Relaxed structures: RhB

Films of RhB with (10-10) faces were cut to different thicknesses. Each has the bulk's composition, and bare surfaces. The in-plane lattice was held at the bulk's, and all atoms relaxed.

The (10-10) surface of RhB (P63/mmc), 5.8 Å film, relaxed in r2SCAN (VASP):
8
Lattice="3.364 0 0 0 4.1308 0 0 0 17.844" pbc="T T F"
Rh 0 1.033 6.57
B 1.682 0.07 7.484
B 1.682 1.995 7.484
Rh 0 3.098 8.371
Rh 1.682 1.033 9.473
B 0 2.136 10.36
B 0 4.06 10.36
Rh 1.682 3.098 11.274

The (10-10) surface of RhB (P63/mmc), 8.7 Å film, relaxed in r2SCAN (VASP):
12
Lattice="3.364 0 0 0 4.1308 0 0 0 20.7505" pbc="T T F"
Rh 0 1.033 6.584
B 1.682 0.053 7.474
B 1.682 2.012 7.474
Rh 0 3.098 8.404
Rh 1.682 1.033 9.427
B 0 0 10.375
B 0 2.065 10.375
Rh 1.682 3.098 11.323
Rh 0 1.033 12.347
B 1.682 2.119 13.276
B 1.682 4.078 13.276
Rh 0 3.098 14.167

The (10-10) surface of RhB (P63/mmc), 8.7 Å film, relaxed in PBEsol (VASP):
12
Lattice="3.3561 0 0 0 4.0874 0 0 0 20.7505" pbc="T T F"
Rh 0 1.022 6.599
B 1.678 0.039 7.478
B 1.678 2.005 7.478
Rh 0 3.066 8.414
Rh 1.678 1.022 9.424
B 0 0 10.375
B 0 2.044 10.375
Rh 1.678 3.066 11.326
Rh 0 1.022 12.336
B 1.678 2.083 13.273
B 1.678 4.048 13.273
Rh 0 3.066 14.151

The (10-10) surface of RhB (P63/mmc), 11.6 Å film, relaxed in r2SCAN (VASP):
16
Lattice="3.364 0 0 0 4.1308 0 0 0 23.6569" pbc="T T F"
Rh 0 1.033 6.575
B 1.682 0.055 7.465
B 1.682 2.01 7.465
Rh 0 3.098 8.389
Rh 1.682 1.033 9.43
B 0 2.086 10.362
B 0 4.11 10.362
Rh 1.682 3.098 11.361
Rh 0 1.033 12.296
B 1.682 0.02 13.295
B 1.682 2.045 13.295
Rh 0 3.098 14.227
Rh 1.682 1.033 15.268
B 0 2.121 16.192
B 0 4.075 16.192
Rh 1.682 3.098 17.082

The (10-10) surface of RhB (P63/mmc), 11.6 Å film, relaxed in PBEsol (VASP):
16
Lattice="3.3561 0 0 0 4.0874 0 0 0 23.6569" pbc="T T F"
Rh 0 1.022 6.595
B 1.678 0.04 7.471
B 1.678 2.003 7.471
Rh 0 3.066 8.404
Rh 1.678 1.022 9.43
B 0 2.059 10.366
B 0 4.072 10.366
Rh 1.678 3.066 11.361
Rh 0 1.022 12.296
B 1.678 0.016 13.291
B 1.678 2.028 13.291
Rh 0 3.066 14.227
Rh 1.678 1.022 15.252
B 0 2.084 16.186
B 0 4.047 16.186
Rh 1.678 3.066 17.062
